Relaxed structures: CoPtNi2Si4

Biaxial strain was applied to CoPtNi2Si4 in the (010) plane. Positive strain is tensile. Indices refer to the conventional cell of the ordered crystal (Pm). The atoms and the rest of the lattice relaxed, so that the only stress is the imposed one.

CoPtNi2Si4 (Pm), relaxed in PBE (VASP):
{"group": "Pm", "cell": {"a": 5.254, "b": 3.378, "c": 11.636, "beta": 90.14}, "sites": [["Co", "1a", 0.0026, 0, 0.9057], ["Co", "1b", 0, 0.5, 0.5987], ["Ni", "1a", 0.5035, 0, 0.3439], ["Ni", "1b", 0.4876, 0.5, 0.1509], ["Ni", "1b", 0.4991, 0.5, 0.6527], ["Ni", "1b", 0.9867, 0.5, 0.0975], ["Pt", "1a", 0.0054, 0, 0.4038], ["Pt", "1a", 0.5044, 0, 0.8444], ["Si", "1a", 0.1672, 0, 0.7059], ["Si", "1a", 0.1863, 0, 0.2036], ["Si", "1a", 0.6873, 0, 0.0424], ["Si", "1a", 0.6905, 0, 0.5505], ["Si", "1b", 0.2969, 0.5, 0.963], ["Si", "1b", 0.3331, 0.5, 0.4674], ["Si", "1b", 0.8061, 0.5, 0.2829], ["Si", "1b", 0.8434, 0.5, 0.7866]]}

CoPtNi2Si4 (Pm), -2% biaxial strain in the (010) plane, relaxed in PBE (VASP):
{"group": "Pm", "cell": {"a": 5.149, "b": 3.472, "c": 11.403, "beta": 90.14}, "sites": [["Co", "1a", 0.0045, 0, 0.9058], ["Co", "1b", 0.9979, 0.5, 0.5981], ["Ni", "1a", 0.5055, 0, 0.3434], ["Ni", "1b", 0.4853, 0.5, 0.1521], ["Ni", "1b", 0.4972, 0.5, 0.653], ["Ni", "1b", 0.9849, 0.5, 0.0967], ["Pt", "1a", 0.0071, 0, 0.4039], ["Pt", "1a", 0.5062, 0, 0.8452], ["Si", "1a", 0.1643, 0, 0.703], ["Si", "1a", 0.1857, 0, 0.1995], ["Si", "1a", 0.6875, 0, 0.0468], ["Si", "1a", 0.6876, 0, 0.5532], ["Si", "1b", 0.2979, 0.5, 0.96], ["Si", "1b", 0.3349, 0.5, 0.4641], ["Si", "1b", 0.8075, 0.5, 0.286], ["Si", "1b", 0.846, 0.5, 0.7893]]}

CoPtNi2Si4 (Pm), -1% biaxial strain in the (010) plane, relaxed in PBE (VASP):
{"group": "Pm", "cell": {"a": 5.201, "b": 3.426, "c": 11.519, "beta": 90.14}, "sites": [["Co", "1a", 0.0035, 0, 0.9058], ["Co", "1b", 0.999, 0.5, 0.5984], ["Ni", "1a", 0.5044, 0, 0.3437], ["Ni", "1b", 0.4865, 0.5, 0.1515], ["Ni", "1b", 0.4982, 0.5, 0.6529], ["Ni", "1b", 0.9859, 0.5, 0.0971], ["Pt", "1a", 0.0061, 0, 0.4039], ["Pt", "1a", 0.5053, 0, 0.8447], ["Si", "1a", 0.1657, 0, 0.7045], ["Si", "1a", 0.186, 0, 0.2016], ["Si", "1a", 0.6873, 0, 0.0445], ["Si", "1a", 0.6891, 0, 0.5518], ["Si", "1b", 0.2975, 0.5, 0.9615], ["Si", "1b", 0.334, 0.5, 0.4658], ["Si", "1b", 0.8068, 0.5, 0.2844], ["Si", "1b", 0.8446, 0.5, 0.7879]]}

CoPtNi2Si4 (Pm), +1% biaxial strain in the (010) plane, relaxed in PBE (VASP):
{"group": "Pm", "cell": {"a": 5.306, "b": 3.331, "c": 11.752, "beta": 90.14}, "sites": [["Co", "1a", 0.0018, 0, 0.9054], ["Co", "1b", 0.001, 0.5, 0.5991], ["Ni", "1a", 0.5028, 0, 0.344], ["Ni", "1b", 0.4883, 0.5, 0.1505], ["Ni", "1b", 0.4999, 0.5, 0.6526], ["Ni", "1b", 0.9872, 0.5, 0.0978], ["Pt", "1a", 0.0048, 0, 0.4038], ["Pt", "1a", 0.5035, 0, 0.8444], ["Si", "1a", 0.1688, 0, 0.7073], ["Si", "1a", 0.1865, 0, 0.2053], ["Si", "1a", 0.6878, 0, 0.0407], ["Si", "1a", 0.6916, 0, 0.5489], ["Si", "1b", 0.2962, 0.5, 0.9646], ["Si", "1b", 0.3322, 0.5, 0.4687], ["Si", "1b", 0.8054, 0.5, 0.2814], ["Si", "1b", 0.8421, 0.5, 0.7855]]}

CoPtNi2Si4 (Pm), +2% biaxial strain in the (010) plane, relaxed in PBE (VASP):
{"group": "Pm", "cell": {"a": 5.359, "b": 3.281, "c": 11.868, "beta": 90.14}, "sites": [["Co", "1a", 0.001, 0, 0.9053], ["Co", "1b", 0.0019, 0.5, 0.5996], ["Ni", "1a", 0.5023, 0, 0.344], ["Ni", "1b", 0.4888, 0.5, 0.1502], ["Ni", "1b", 0.5006, 0.5, 0.6524], ["Ni", "1b", 0.9875, 0.5, 0.098], ["Pt", "1a", 0.0044, 0, 0.4038], ["Pt", "1a", 0.5028, 0, 0.8446], ["Si", "1a", 0.1705, 0, 0.7086], ["Si", "1a", 0.1868, 0, 0.2069], ["Si", "1a", 0.6882, 0, 0.0394], ["Si", "1a", 0.6924, 0, 0.5472], ["Si", "1b", 0.2956, 0.5, 0.9662], ["Si", "1b", 0.3315, 0.5, 0.4697], ["Si", "1b", 0.8048, 0.5, 0.2798], ["Si", "1b", 0.8408, 0.5, 0.7844]]}

CoPtNi2Si4 (Pm), +2% biaxial strain in the (010) plane, other dimensions held, relaxed in PBE (VASP):
{"group": "Pm", "cell": {"a": 5.359, "b": 3.378, "c": 11.868, "beta": 90.14}, "sites": [["Co", "1a", 0.0005, 0, 0.9047], ["Co", "1b", 0.0019, 0.5, 0.5999], ["Ni", "1a", 0.5015, 0, 0.3448], ["Ni", "1b", 0.4905, 0.5, 0.1495], ["Ni", "1b", 0.5013, 0.5, 0.6518], ["Ni", "1b", 0.9893, 0.5, 0.0985], ["Pt", "1a", 0.0033, 0, 0.4034], ["Pt", "1a", 0.5018, 0, 0.8448], ["Si", "1a", 0.1686, 0, 0.7076], ["Si", "1a", 0.1886, 0, 0.2055], ["Si", "1a", 0.6896, 0, 0.0404], ["Si", "1a", 0.6935, 0, 0.5492], ["Si", "1b", 0.295, 0.5, 0.9636], ["Si", "1b", 0.3294, 0.5, 0.4687], ["Si", "1b", 0.8048, 0.5, 0.282], ["Si", "1b", 0.8403, 0.5, 0.7856]]}
